Relaxed structures: TaVW4

Films of TaVW4 with (110) faces were cut to different thicknesses. Each has the bulk's composition, and bare surfaces. The in-plane lattice was held at the bulk's, and all atoms relaxed.

TaVW4 (P4/mmm), relaxed in PBEsol:
{"group": "P4/mmm", "cell": {"a": 3.139, "c": 9.426}, "sites": [["Ta", "1a", 0, 0, 0], ["V", "1d", 0.5, 0.5, 0.5], ["W", "2g", 0, 0, 0.3394], ["W", "2h", 0.5, 0.5, 0.1749]]}

The (110) surface of TaVW4 (P4/mmm), 4.4 Å film, relaxed in r2SCAN:
12
Lattice="9.4755 0 0 0 4.4617 0 0 0 15.2196" pbc="T T F"
Ta 0 2.231 6.508
W 1.659 0 6.568
V 4.738 0 6.631
W 7.816 0 6.568
W 3.189 2.231 6.605
W 6.286 2.231 6.605
W 3.189 0 8.615
W 6.286 0 8.615
V 4.738 2.231 8.589
Ta 0 0 8.711
W 1.659 2.231 8.652
W 7.816 2.231 8.652

The (110) surface of TaVW4 (P4/mmm), 4.4 Å film, relaxed in PBEsol:
12
Lattice="9.4257 0 0 0 4.439 0 0 0 15.2196" pbc="T T F"
Ta 0 2.22 6.511
W 1.647 0 6.576
V 4.713 0 6.642
W 7.779 0 6.576
W 3.174 2.22 6.608
W 6.252 2.22 6.608
W 3.174 0 8.612
W 6.252 0 8.612
W 1.647 2.22 8.643
V 4.713 2.22 8.577
W 7.779 2.22 8.643
Ta 0 0 8.709

The (110) surface of TaVW4 (P4/mmm), 6.7 Å film, relaxed in r2SCAN:
18
Lattice="9.4755 0 0 0 4.4617 0 0 0 17.4392" pbc="T T F"
Ta 0 2.231 6.444
W 1.679 0 6.53
W 7.796 0 6.53
V 4.738 0 6.58
W 3.204 2.231 6.58
W 6.271 2.231 6.58
Ta 0 0 8.72
W 3.199 0 8.72
W 6.276 0 8.72
W 1.629 2.231 8.72
V 4.738 2.231 8.72
W 7.846 2.231 8.72
W 1.679 0 10.909
V 4.738 0 10.859
W 7.796 0 10.909
W 3.204 2.231 10.859
W 6.271 2.231 10.859
Ta 0 2.231 10.996

The (110) surface of TaVW4 (P4/mmm), 6.7 Å film, relaxed in PBEsol:
18
Lattice="9.4257 0 0 0 4.439 0 0 0 17.4392" pbc="T T F"
W 1.67 0 6.544
W 7.755 0 6.544
Ta 0 2.22 6.455
V 4.713 0 6.599
W 3.19 2.22 6.594
W 6.236 2.22 6.594
Ta 0 0 8.72
W 3.187 0 8.72
W 6.239 0 8.72
W 1.617 2.22 8.72
V 4.713 2.22 8.72
W 7.809 2.22 8.72
V 4.713 0 10.84
W 3.19 2.22 10.845
W 6.236 2.22 10.845
W 1.67 0 10.895
W 7.755 0 10.895
Ta 0 2.22 10.984

The (110) surface of TaVW4 (P4/mmm), 8.9 Å film, relaxed in r2SCAN:
24
Lattice="9.4755 0 0 0 4.4617 0 0 0 19.6588" pbc="T T F"
W 1.679 0 6.523
W 7.796 0 6.523
Ta 0 2.231 6.452
V 4.738 0 6.629
W 3.213 2.231 6.59
W 6.262 2.231 6.59
Ta 0 0 8.682
W 3.201 0 8.72
W 6.274 0 8.72
W 1.635 2.231 8.7
V 4.738 2.231 8.723
W 7.84 2.231 8.7
V 4.738 0 10.935
W 3.201 2.231 10.939
W 6.274 2.231 10.939
W 1.635 0 10.958
W 7.84 0 10.958
Ta 0 2.231 10.976
V 4.738 2.231 13.029
W 3.213 0 13.069
W 6.262 0 13.069
W 1.679 2.231 13.136
W 7.796 2.231 13.136
Ta 0 0 13.207

The (110) surface of TaVW4 (P4/mmm), 8.9 Å film, relaxed in PBEsol:
24
Lattice="9.4257 0 0 0 4.439 0 0 0 19.6588" pbc="T T F"
W 1.67 0 6.543
W 7.756 0 6.543
Ta 0 2.22 6.464
V 4.713 0 6.648
W 3.199 2.22 6.606
W 6.226 2.22 6.606
Ta 0 0 8.688
W 3.188 0 8.728
W 6.238 0 8.728
W 1.623 2.22 8.707
V 4.713 2.22 8.731
W 7.802 2.22 8.707
V 4.713 0 10.928
W 3.188 2.22 10.931
W 6.238 2.22 10.931
W 1.623 0 10.952
W 7.802 0 10.952
Ta 0 2.22 10.97
V 4.713 2.22 13.01
W 3.199 0 13.053
W 6.226 0 13.053
W 1.67 2.22 13.116
W 7.756 2.22 13.116
Ta 0 0 13.195
